Crystal record: GeSn8C (R3m)

GeSn8C was modelled from GeSi8C (R3m; itself made from Si by substitution) by replacing Si by Sn.

How was it computed?
The DFT code relaxed the cell in r2SCAN, with the DFT code's soft PAW datasets, plane waves to 500 eV, Gaussian smearing of 0.1 eV. A copy was also relaxed with the machine-learned potential MACE-MPA-0.

Computing times, on virtual CPUs of a shared AMD EPYC server
Method | k-points | One run
r2SCAN | 8×8×8 | 3.6 min on 1 CPU
r2SCAN+rVV10 | 8×8×8 | 61 s on 2 CPUs
HSE06 | 8×8×8 | 96 s on 16 CPUs
MACE-MPA-0 | n/a | under 1 s on 1 CPU
One run is the wall time to compute the 10-atom cell from scratch, at fixed geometry with those k-points, plus any analysis of its bands, orbitals and charges, which differs between methods.

The formation energy's elemental references include diamond-cubic C. The density of states is a broadened average over interpolated bands, and can be 20% or more from the value at the Fermi level itself.

Where are the atoms?
The crystal is trigonal (R3m). Its primitive cell in JSON:
{"lattice_angstrom": [[-4.3799, 0.0, 0.0], [-2.1899, 0.0, -3.7931], [2.1899, -18.1608, 1.2644]], "species": ["C", "Sn", "Sn", "Sn", "Sn", "Sn", "Sn", "Sn", "Sn", "Ge"], "fractional": [[0.6516, 0.6516, 0.9547], [0.0466, 0.0466, 0.1399], [0.6918, 0.6918, 0.0753], [0.0985, 0.0985, 0.2955], [0.8504, 0.8504, 0.5512], [0.4965, 0.4965, 0.4895], [0.256, 0.256, 0.7681], [0.9021, 0.9021, 0.7063], [0.3085, 0.3085, 0.9256], [0.448, 0.448, 0.3439]]}

What does the calculation predict?
Formation energy (eV/atom): r2SCAN gives 0.388, MACE-MPA-0 gives 0.343
Volume per atom (Å³): r2SCAN gives 30.17, MACE-MPA-0 gives 30.34
Bulk modulus (GPa): MACE-MPA-0 gives 42
Density of states at E_F (states/eV per atom): r2SCAN gives 0.20

It has no band gap in r2SCAN, and the states at the Fermi level are mainly Sn p. It has none in HSE06 either.

What is known of its stability?
At 0 K, r2SCAN finds no imaginary vibration at the zone centre, though MACE-MPA-0 finds it unstable, with imaginary vibration in a supercell of 40 atoms (down to 81i cm⁻¹). In r2SCAN it is unstable against its elements.